Relaxed structures: NaLiMg2F6

Hydrostatic pressure was applied to NaLiMg2F6. The atoms and the lattice relaxed at each pressure.

NaLiMg2F6 (Amm2), unstable to distortion according to a learned potential, relaxed in optB88-vdW (CP2K):
{"group": "Amm2", "cell": {"a": 7.374, "b": 3.002, "c": 9.734}, "sites": [["F", "2a", 0, 0, 0.0713], ["F", "2b", 0.5, 0, 0.9084], ["F", "4c", 0.1949, 0, 0.3692], ["F", "4c", 0.3185, 0, 0.6315], ["Li", "2b", 0.5, 0, 0.269], ["Mg", "4c", 0.2553, 0, 0.001], ["Na", "2a", 0, 0, 0.748]]}

NaLiMg2F6 (Amm2), unstable to distortion according to a learned potential, relaxed in LDA (SIESTA):
{"group": "Amm2", "cell": {"a": 7.176, "b": 2.922, "c": 9.494}, "sites": [["F", "2a", 0, 0, 0.0739], ["F", "2b", 0.5, 0, 0.9056], ["F", "4c", 0.1937, 0, 0.3686], ["F", "4c", 0.3198, 0, 0.6331], ["Li", "2b", 0.5, 0, 0.2673], ["Mg", "4c", 0.2552, 0, 0.0012], ["Na", "2a", 0, 0, 0.7473]]}

NaLiMg2F6 (Amm2), at 2.5 GPa, relaxed in r2SCAN (VASP):
{"group": "Amm2", "cell": {"a": 7.195, "b": 2.913, "c": 9.463}, "sites": [["F", "2a", 0, 0, 0.0714], ["F", "2b", 0.5, 0, 0.9077], ["F", "4c", 0.1936, 0, 0.3691], ["F", "4c", 0.3194, 0, 0.6321], ["Li", "2b", 0.5, 0, 0.2682], ["Mg", "4c", 0.2549, 0, 0.0011], ["Na", "2a", 0, 0, 0.7481]]}

NaLiMg2F6 (Amm2), at 2.5 GPa, relaxed in PBEsol (VASP):
{"group": "Amm2", "cell": {"a": 7.226, "b": 2.929, "c": 9.538}, "sites": [["F", "2a", 0, 0, 0.0712], ["F", "2b", 0.5, 0, 0.9074], ["F", "4c", 0.1945, 0, 0.3696], ["F", "4c", 0.3195, 0, 0.6317], ["Li", "2b", 0.5, 0, 0.2686], ["Mg", "4c", 0.2552, 0, 0.0012], ["Na", "2a", 0, 0, 0.748]]}

NaLiMg2F6 (Amm2), at 2.5 GPa, relaxed in LDA (SIESTA):
{"group": "Amm2", "cell": {"a": 7.127, "b": 2.897, "c": 9.356}, "sites": [["F", "2a", 0, 0, 0.0737], ["F", "2b", 0.5, 0, 0.9053], ["F", "4c", 0.1935, 0, 0.3673], ["F", "4c", 0.3209, 0, 0.6351], ["Li", "2b", 0.5, 0, 0.2653], ["Mg", "4c", 0.2556, 0, 0.0014], ["Na", "2a", 0, 0, 0.7481]]}

NaLiMg2F6 (Amm2), at 5 GPa, relaxed in r2SCAN (VASP):
{"group": "Amm2", "cell": {"a": 7.147, "b": 2.888, "c": 9.335}, "sites": [["F", "2a", 0, 0, 0.0719], ["F", "2b", 0.5, 0, 0.9072], ["F", "4c", 0.193, 0, 0.3683], ["F", "4c", 0.3208, 0, 0.6341], ["Li", "2b", 0.5, 0, 0.2644], ["Mg", "4c", 0.2553, 0, 0.0012], ["Na", "2a", 0, 0, 0.7495]]}

NaLiMg2F6 (Amm2), at 5 GPa, relaxed in PBEsol (VASP):
{"group": "Amm2", "cell": {"a": 7.173, "b": 2.904, "c": 9.404}, "sites": [["F", "2a", 0, 0, 0.0712], ["F", "2b", 0.5, 0, 0.9071], ["F", "4c", 0.1941, 0, 0.3684], ["F", "4c", 0.3208, 0, 0.6337], ["Li", "2b", 0.5, 0, 0.2661], ["Mg", "4c", 0.2556, 0, 0.0013], ["Na", "2a", 0, 0, 0.7488]]}

NaLiMg2F6 (Amm2), at 5 GPa, relaxed in LDA (SIESTA):
{"group": "Amm2", "cell": {"a": 7.085, "b": 2.874, "c": 9.234}, "sites": [["F", "2a", 0, 0, 0.0734], ["F", "2b", 0.5, 0, 0.9051], ["F", "4c", 0.1933, 0, 0.3661], ["F", "4c", 0.3219, 0, 0.6368], ["Li", "2b", 0.5, 0, 0.2636], ["Mg", "4c", 0.2559, 0, 0.0015], ["Na", "2a", 0, 0, 0.7489]]}

NaLiMg2F6 (Amm2), at 10 GPa, relaxed in r2SCAN (VASP):
{"group": "Amm2", "cell": {"a": 7.064, "b": 2.849, "c": 9.145}, "sites": [["F", "2a", 0, 0, 0.0715], ["F", "2b", 0.5, 0, 0.907], ["F", "4c", 0.1928, 0, 0.3664], ["F", "4c", 0.3222, 0, 0.6367], ["Li", "2b", 0.5, 0, 0.2626], ["Mg", "4c", 0.2559, 0, 0.0015], ["Na", "2a", 0, 0, 0.7498]]}

NaLiMg2F6 (Amm2), at 10 GPa, relaxed in PBEsol (VASP):
{"group": "Amm2", "cell": {"a": 7.087, "b": 2.862, "c": 9.185}, "sites": [["F", "2a", 0, 0, 0.071], ["F", "2b", 0.5, 0, 0.9067], ["F", "4c", 0.1937, 0, 0.3664], ["F", "4c", 0.3225, 0, 0.6367], ["Li", "2b", 0.5, 0, 0.263], ["Mg", "4c", 0.2563, 0, 0.0016], ["Na", "2a", 0, 0, 0.7499]]}

NaLiMg2F6 (Amm2), at 10 GPa, relaxed in LDA (SIESTA):
{"group": "Amm2", "cell": {"a": 7.012, "b": 2.836, "c": 9.038}, "sites": [["F", "2a", 0, 0, 0.0729], ["F", "2b", 0.5, 0, 0.9048], ["F", "4c", 0.1932, 0, 0.3642], ["F", "4c", 0.3232, 0, 0.6394], ["Li", "2b", 0.5, 0, 0.2616], ["Mg", "4c", 0.2565, 0, 0.0018], ["Na", "2a", 0, 0, 0.7499]]}
